Relaxed structures: MgZnO2

A uniaxial stress strained MgZnO2 along [11-20]. Positive strain is tensile. Indices refer to the conventional cell of the ordered crystal (R3m). On the cubic axes of the simpler crystal in which Mg and Zn aren't told apart, [11-20] is of the type <110>. The atoms and the rest of the lattice relaxed, so that the only stress is the imposed one.

MgZnO2 (R3m), relaxed in PBE+D3 (CP2K):
{"group": "R3m", "cell": {"a": 3.274, "c": 15.869}, "sites": [["Mg", "3a", 0, 0, 0.9981], ["O", "3a", 0, 0, 0.1248], ["O", "3a", 0, 0, 0.6263], ["Zn", "3a", 0, 0, 0.5007]]}

MgZnO2 (R3m), +0.75% uniaxial strain along [11-20], relaxed in PBEsol (Quantum ESPRESSO):
{"group": "Cm", "cell": {"a": 5.573, "b": 3.255, "c": 5.53, "beta": 109.18}, "sites": [["Mg", "2a", 0.0011, 0, 0.0046], ["O", "2a", 0.3742, 0, 0.1212], ["O", "2a", 0.3758, 0.5, 0.6261], ["Zn", "2a", 0.4989, 0, 0.498]]}

MgZnO2 (R3m), +0.75% uniaxial strain along [11-20], relaxed in PBE+D3 (CP2K):
{"group": "Cm", "cell": {"a": 5.646, "b": 3.298, "c": 5.594, "beta": 109.14}, "sites": [["Mg", "2a", 0.498, 0.5, 0.9943], ["O", "2a", 0.125, 0, 0.3747], ["O", "2a", 0.1255, 0.5, 0.8791], ["Zn", "2a", 0.0015, 0.5, 0.5019]]}

MgZnO2 (R3m), +1.5% uniaxial strain along [11-20], relaxed in PBEsol (Quantum ESPRESSO):
{"group": "Cm", "cell": {"a": 5.549, "b": 3.279, "c": 5.506, "beta": 108.69}, "sites": [["Mg", "2a", 0.4992, 0.5, 0.9951], ["O", "2a", 0.124, 0, 0.3742], ["O", "2a", 0.1254, 0.5, 0.8791], ["Zn", "2a", 0.0015, 0.5, 0.5016]]}

MgZnO2 (R3m), +1.5% uniaxial strain along [11-20], relaxed in PBE+D3 (CP2K):
{"group": "Cm", "cell": {"a": 5.62, "b": 3.323, "c": 5.569, "beta": 108.59}, "sites": [["Mg", "2a", 0.4981, 0.5, 0.9942], ["O", "2a", 0.1249, 0, 0.375], ["O", "2a", 0.1249, 0.5, 0.8793], ["Zn", "2a", 0.002, 0.5, 0.5015]]}

MgZnO2 (R3m), +2.25% uniaxial strain along [11-20], relaxed in PBEsol (Quantum ESPRESSO):
{"group": "Cm", "cell": {"a": 5.525, "b": 3.304, "c": 5.482, "beta": 108.17}, "sites": [["Mg", "2a", 0.4995, 0.5, 0.9948], ["O", "2a", 0.1237, 0, 0.3746], ["O", "2a", 0.125, 0.5, 0.8794], ["Zn", "2a", 0.0019, 0.5, 0.5013]]}

MgZnO2 (R3m), +2.25% uniaxial strain along [11-20], relaxed in PBE+D3 (CP2K):
{"group": "Cm", "cell": {"a": 5.594, "b": 3.348, "c": 5.544, "beta": 108.03}, "sites": [["Mg", "2a", 0.4985, 0.5, 0.994], ["O", "2a", 0.1246, 0.5, 0.8795], ["O", "2a", 0.1246, 0, 0.3752], ["Zn", "2a", 0.0023, 0.5, 0.5012]]}

MgZnO2 (R3m), +2.25% uniaxial strain along [11-20], other dimensions held, relaxed in PBEsol (Quantum ESPRESSO):
{"group": "Cm", "cell": {"a": 5.596, "b": 3.304, "c": 5.553, "beta": 109.63}, "sites": [["Mg", "2a", 0.5, 0.5, 0.9947], ["O", "2a", 0.1231, 0, 0.3749], ["O", "2a", 0.1252, 0.5, 0.8793], ["Zn", "2a", 0.0017, 0.5, 0.5011]]}

MgZnO2 (R3m), +2.25% uniaxial strain along [11-20], other dimensions held, relaxed in PBE+D3 (CP2K):
{"group": "Cm", "cell": {"a": 5.671, "b": 3.348, "c": 5.618, "beta": 109.66}, "sites": [["Mg", "2a", 0.0001, 0, 0.9938], ["O", "2a", 0.1231, 0, 0.3757], ["O", "2a", 0.1256, 0.5, 0.8795], ["Zn", "2a", 0.0011, 0.5, 0.501]]}
